Trigonal CuNiTe2 from first principles

The starting structure is that of NiTe (P6_3/mmc), with half of the Ni replaced by Cu in one ordered arrangement.

VASP relaxed the cell in PBE, with PBE PAW potentials (Ni, Cu, Te), a 500 eV cutoff, Gaussian smearing of 0.1 eV. A copy was also relaxed with the machine-learned potential PET-OMat-S.

Computing times, on virtual CPUs of a shared server
Method | k-points | One run
PBE (VASP) | 10×10×7 | 74 s on 1 CPU
PET-OMat-S | n/a | under 1 s on 1 CPU
One run is the wall time to compute the 4-atom cell from scratch, at fixed geometry with those k-points, plus any analysis of its bands, orbitals and charges, which differs between methods.

The density of states is a broadened average over interpolated bands, and can be 20% or more from the value at the Fermi level itself. The properties listed below are for a state with no moment on Ni. The Fermi velocity is from interpolated bands, which at times puts it 10 to 20% too low.

{"space_group": "P-3m1 (No. 164)", "abc_angstrom": [4.137, 4.137, 5.325], "angles": [90, 90, 120], "sites": [["Ni", "1b", 0, 0, 0.5], ["Cu", "1a", 0, 0, 0], ["Te", "2d", 0.3333, 0.6667, 0.2641]]}

Property | PBE | PET-OMat-S
Formation energy (eV/atom) | −0.098 | −0.093
Volume per atom (Å³) | 19.73 | 19.59
Bulk modulus (GPa) | 86 | 84
Density of states at E_F (states/eV per atom) | 0.60 | n/a
Shear modulus (GPa) | 28 | 22
Debye temperature from elasticity (K) | 234 | 206
Highest phonon at Γ (cm⁻¹) | 176 | 170
Mean Fermi velocity (10⁵ m/s) | 6.1 | n/a

It has no band gap in PBE, and the states at the Fermi level are mainly Ni d and Te p.

At 0 K, PBE finds no imaginary vibration at the zone centre.